Relaxed structures: ZrPtSe2Te2

Sheets with different numbers of (100) layers were taken from layered ZrPtSe2Te2, stacked as in the bulk. Indices refer to the conventional cell of the ordered crystal (Pm). Each sheet stands free in vacuum, and its atoms and in-plane lattice relaxed.

ZrPtSe2Te2 (Pm), relaxed in PBE+D3(BJ) (VASP):
{"group": "Pm", "cell": {"a": 5.875, "b": 3.849, "c": 6.387, "beta": 91.54}, "sites": [["Pt", "1b", 0.011, 0.5, 0.5391], ["Se", "1a", 0.2846, 0, 0.6557], ["Se", "1b", 0.6904, 0.5, 0.8464], ["Te", "1a", 0.7702, 0, 0.3477], ["Te", "1b", 0.2605, 0.5, 0.1805], ["Zr", "1a", 0.9834, 0, 0.9305]]}

A sheet of ZrPtSe2Te2 (Pm), 1 layer, relaxed in PBE+D3(BJ) (VASP):
6
Lattice="3.8244 0 0 0 6.3532 0 0 0 16.4863" pbc="T T F"
Se 1.912 1.027 6.512
Te 0 4.089 6.921
Zr 0 0.418 8.208
Pt 1.912 2.933 8.381
Te 1.912 5.214 9.845
Se 0 2.202 10.029

A sheet of ZrPtSe2Te2 (Pm), 2 layers, relaxed in PBE+D3(BJ) (VASP):
12
Lattice="3.8388 0 0 0 6.364 0 0 0 22.3556" pbc="T T F"
Se 1.919 0.992 6.491
Te 0 4.073 6.884
Zr 0 0.392 8.182
Pt 1.919 2.91 8.342
Te 1.919 5.196 9.828
Se 0 2.201 9.961
Se 1.919 1.164 12.41
Te 0 4.3 12.845
Zr 0 0.625 14.126
Pt 1.919 3.133 14.278
Te 1.919 5.425 15.724
Se 0 2.404 15.936
